Relaxed structures: Ti2Mo2C3

Biaxial strain was applied to Ti2Mo2C3 in the (0001) plane. Positive strain is tensile. Indices refer to the conventional cell of the ordered crystal (R3m). The atoms and the rest of the lattice relaxed, so that the only stress is the imposed one.

Ti2Mo2C3 (R3m), relaxed in r2SCAN (VASP):
{"group": "R3m", "cell": {"a": 3.037, "c": 29.938}, "sites": [["C", "3a", 0, 0, 0.0037], ["C", "3a", 0, 0, 0.496], ["C", "3a", 0, 0, 0.9162], ["Mo", "3a", 0, 0, 0.2039], ["Mo", "3a", 0, 0, 0.627], ["Ti", "3a", 0, 0, 0.376], ["Ti", "3a", 0, 0, 0.7921]]}

Ti2Mo2C3 (R3m), relaxed in PBE (SIESTA):
{"group": "R3m", "cell": {"a": 3.049, "c": 30.008}, "sites": [["C", "3a", 0, 0, 0.0837], ["C", "3a", 0, 0, 0.5042], ["C", "3a", 0, 0, 0.9963], ["Mo", "3a", 0, 0, 0.3729], ["Mo", "3a", 0, 0, 0.7959], ["Ti", "3a", 0, 0, 0.2078], ["Ti", "3a", 0, 0, 0.6243]]}

Ti2Mo2C3 (R3m), -1% biaxial strain in the (0001) plane, relaxed in PBEsol (VASP):
{"group": "R3m", "cell": {"a": 2.987, "c": 29.867}, "sites": [["C", "3a", 0, 0, 0.0837], ["C", "3a", 0, 0, 0.5044], ["C", "3a", 0, 0, 0.9962], ["Mo", "3a", 0, 0, 0.3727], ["Mo", "3a", 0, 0, 0.796], ["Ti", "3a", 0, 0, 0.2082], ["Ti", "3a", 0, 0, 0.6238]]}

Ti2Mo2C3 (R3m), -1% biaxial strain in the (0001) plane, relaxed in PBE (SIESTA):
{"group": "R3m", "cell": {"a": 3.018, "c": 30.182}, "sites": [["C", "3a", 0, 0, 0.0037], ["C", "3a", 0, 0, 0.4957], ["C", "3a", 0, 0, 0.9163], ["Mo", "3a", 0, 0, 0.204], ["Mo", "3a", 0, 0, 0.6272], ["Ti", "3a", 0, 0, 0.376], ["Ti", "3a", 0, 0, 0.792]]}

Ti2Mo2C3 (R3m), +1% biaxial strain in the (0001) plane, relaxed in PBEsol (VASP):
{"group": "R3m", "cell": {"a": 3.047, "c": 29.509}, "sites": [["C", "3a", 0, 0, 0.0837], ["C", "3a", 0, 0, 0.5042], ["C", "3a", 0, 0, 0.9962], ["Mo", "3a", 0, 0, 0.3729], ["Mo", "3a", 0, 0, 0.796], ["Ti", "3a", 0, 0, 0.2077], ["Ti", "3a", 0, 0, 0.6243]]}

Ti2Mo2C3 (R3m), +1% biaxial strain in the (0001) plane, relaxed in PBE (SIESTA):
{"group": "R3m", "cell": {"a": 3.079, "c": 29.834}, "sites": [["C", "3a", 0, 0, 0.0037], ["C", "3a", 0, 0, 0.4959], ["C", "3a", 0, 0, 0.9163], ["Mo", "3a", 0, 0, 0.2041], ["Mo", "3a", 0, 0, 0.627], ["Ti", "3a", 0, 0, 0.3755], ["Ti", "3a", 0, 0, 0.7924]]}

Ti2Mo2C3 (R3m), +2% biaxial strain in the (0001) plane, relaxed in PBEsol (VASP):
{"group": "R3m", "cell": {"a": 3.077, "c": 29.331}, "sites": [["C", "3a", 0, 0, 0.0038], ["C", "3a", 0, 0, 0.4959], ["C", "3a", 0, 0, 0.9163], ["Mo", "3a", 0, 0, 0.204], ["Mo", "3a", 0, 0, 0.627], ["Ti", "3a", 0, 0, 0.3754], ["Ti", "3a", 0, 0, 0.7925]]}

Ti2Mo2C3 (R3m), +2% biaxial strain in the (0001) plane, relaxed in r2SCAN (VASP):
{"group": "R3m", "cell": {"a": 3.098, "c": 29.608}, "sites": [["C", "3a", 0, 0, 0.0038], ["C", "3a", 0, 0, 0.4962], ["C", "3a", 0, 0, 0.9163], ["Mo", "3a", 0, 0, 0.2038], ["Mo", "3a", 0, 0, 0.6269], ["Ti", "3a", 0, 0, 0.3755], ["Ti", "3a", 0, 0, 0.7926]]}

Ti2Mo2C3 (R3m), +2% biaxial strain in the (0001) plane, relaxed in PBE (SIESTA):
{"group": "R3m", "cell": {"a": 3.11, "c": 29.66}, "sites": [["C", "3a", 0, 0, 0.0038], ["C", "3a", 0, 0, 0.496], ["C", "3a", 0, 0, 0.9164], ["Mo", "3a", 0, 0, 0.2041], ["Mo", "3a", 0, 0, 0.6269], ["Ti", "3a", 0, 0, 0.3752], ["Ti", "3a", 0, 0, 0.7927]]}

Ti2Mo2C3 (R3m), +2% biaxial strain in the (0001) plane, other dimensions held, relaxed in PBEsol (VASP):
{"group": "R3m", "cell": {"a": 3.077, "c": 29.686}, "sites": [["C", "3a", 0, 0, 0.0034], ["C", "3a", 0, 0, 0.4963], ["C", "3a", 0, 0, 0.9164], ["Mo", "3a", 0, 0, 0.2042], ["Mo", "3a", 0, 0, 0.6269], ["Ti", "3a", 0, 0, 0.3749], ["Ti", "3a", 0, 0, 0.793]]}

Ti2Mo2C3 (R3m), +2% biaxial strain in the (0001) plane, other dimensions held, relaxed in PBE (SIESTA):
{"group": "R3m", "cell": {"a": 3.11, "c": 30.005}, "sites": [["C", "3a", 0, 0, 0.0034], ["C", "3a", 0, 0, 0.4963], ["C", "3a", 0, 0, 0.9164], ["Mo", "3a", 0, 0, 0.2042], ["Mo", "3a", 0, 0, 0.6268], ["Ti", "3a", 0, 0, 0.3747], ["Ti", "3a", 0, 0, 0.7932]]}
